Relaxed structures: Ba2TiSi2O8

In Ba2TiSi2O8, every Ti atom was replaced by Sn or Hf. Each began in the structure of Ba2TiSi2O8, and the atoms and the lattice relaxed within its symmetry.

Ba2TiSi2O8 (P4bm), relaxed in LDA (VASP):
{"group": "P4bm", "cell": {"a": 8.482, "c": 5.129}, "sites": [["Ba", "4c", 0.1726, 0.6726, 0.9922], ["O", "2a", 0, 0, 0.2062], ["O", "2b", 0, 0.5, 0.6301], ["O", "4c", 0.1258, 0.3742, 0.1993], ["O", "8d", 0.077, 0.206, 0.6452], ["Si", "4c", 0.1285, 0.3715, 0.51], ["Ti", "2a", 0, 0, 0.5361]]}
